Crystal record: Mg2Ge2SeS2Te3 (Cm)

This crystal was built from Mg2Ge2Se3Te3 (Cm; itself made from Sb2Te3 by substitution) by replacing 66.7% of the Se by S in an ordered pattern.

We optimised the atoms and lattice with plane-wave r2SCAN in VASP, keeping the symmetry. We then ran the hybrid HSE03 (VASP) on the result. For comparison we relaxed it with PBEsol (VASP).

Computing times, on virtual CPUs of a shared Intel Xeon server
Method | k-points | One run
r2SCAN (VASP) | 7×4×7 | not given
r2SCAN (GPAW) | 7×4×7 | 8.7 min on 8 CPUs
PBEsol (VASP) | 7×4×7 | not given
HSE03 (VASP) | 4×2×4 | not given
One run is the wall time to compute the 10-atom cell from scratch, at fixed geometry with those k-points, plus any analysis of its bands, orbitals and charges, which differs between methods.

Spin-orbit coupling is left out of the properties listed below, though the crystal holds Te. The formation energy's elemental references include the S8 molecule.

The crystal is monoclinic (Cm). Its primitive cell in POSCAR format:
Mg2Ge2SeS2Te3
1.0
0.9245 -3.9112 0
0.5933 0.1402 -8.0806
7.7017 3.8854 -0.1061
Mg Ge Se S Te
2 2 1 2 3
Direct
0.5873 0.1724 0.1746
0.1169 0.6233 0.2339
0.9006 0.2889 0.8013
0.3963 0.8129 0.7927
0.1714 0.3116 0.3428
0.0064 0.0767 0.0127
0.8236 0.7099 0.6472
0.3123 0.1396 0.6246
0.682 0.8222 0.3641
0.503 0.5423 0.0061

Property | Method and value
Band gap (eV) | r2SCAN gives 0.06, HSE03 gives 0.23, PBEsol gives 0.00
Formation energy (eV/atom) | r2SCAN gives −0.424, PBEsol gives −0.364
Volume per atom (Å³) | r2SCAN gives 27.22, PBEsol gives 25.58

The machine-learned potential MACE-MPA-0 has no result, as it relaxes the crystal to another structure.